Computed properties of NbRuRhCu (Pmmm)

This crystal was built from NbRuNiCu (Pmmm) by replacing Ni by Rh.

The geometry is from r2SCAN (our DFT code, 500 eV cutoff) under symmetry constraints. Values from the hybrid HSE06 (our DFT code) follow a separate relaxation.

Computing times, on virtual CPUs of a shared AMD EPYC server
Method | k-points | One run
r2SCAN (our DFT code) | 11×10×10 | 44 s on 1 CPU
TM (VASP) | 11×10×10 | not given
SCAN (VASP) | 11×10×10 | not given
HSEsol (our DFT code) | 9×8×8 | 39 s on 4 CPUs
HSE06 (our DFT code) | 9×8×8 | 35 s on 4 CPUs
PBEsol+DMFT (w2dynamics) | 14×12×12 | not given
One run is the wall time to compute the 4-atom cell from scratch, at fixed geometry with those k-points, plus any analysis of its bands, orbitals and charges, which differs between methods. DMFT's k-points and times are for primitive cells, which can have fewer atoms, and one run covers its bands and all the iterations of its loop.

The plasma energy is the unscreened one, from the bands' slopes on the Fermi surface, which was sampled on a fine grid of its own, and not on the k-mesh. It is not the plasmon's energy, which is shifted by transitions between bands. Among metals that have been measured, Drude fits to optical data mostly come within 10% of such values for simple and noble metals. They are up to about 40% lower for transition metals and their compounds, and lower still for strongly correlated ones. The mean over directions is a root mean square. The resistivity is only the part that phonons cause in a perfect, ordered crystal, by the Boltzmann equation with harmonic phonons and no thermal expansion. In tests, half of 74 compounds measured 1.1 to 2 times r2SCAN's value, or 1.2 to 2.1 times PBEsol's, in part from their defects. A quarter measured more, carbides often several times as much, and a few about a third less than was computed. The mean over directions is the inverse of the mean conductivity, and is near a polycrystal's value. HSE06 tends to make a metal's bands too wide and its moments too large, so a GGA is often nearer to measurement.

data_NbRuRhCu
_symmetry_space_group_name_H-M 'Pmmm'
_symmetry_Int_Tables_number 47
_cell_length_a 3.545
_cell_length_b 3.935
_cell_length_c 4.017
_cell_angle_alpha 90
_cell_angle_beta 90
_cell_angle_gamma 90
loop_
_atom_site_label
_atom_site_fract_x
_atom_site_fract_y
_atom_site_fract_z
Rh1 0.5 0 0.5
Cu1 0 0.5 0.5
Nb1 0 0 0
Ru1 0.5 0.5 0

At 0 K, r2SCAN finds no imaginary vibration in a supercell of 192 atoms.

Formation energy (eV/atom): r2SCAN gives −0.260, HSE06 gives −0.308
Volume per atom (Å³): r2SCAN gives 14.01, HSE06 gives 13.89
Resistivity from phonons at 300 K (mean over directions), in μΩ cm: r2SCAN gives 28.5
Drude plasma energy (mean over directions), in eV: r2SCAN gives 4.49

It has no band gap in r2SCAN, and the states at the Fermi level are mainly Ru d and Rh d. It has none in HSEsol or HSE06 either. Dynamical mean-field theory (PBEsol+DMFT in w2dynamics; U = 3 eV and J = 0.48 eV on Nb d; U = 4.5 eV and J = 0.67 eV on Rh d; U = 4.7 eV and J = 0.62 eV on Ru d) describes the paramagnet at 600 K. Such results depend on U and J. The paramagnet is a Fermi liquid. It has a mass enhancement of 1.2 and no large unscreened d moment.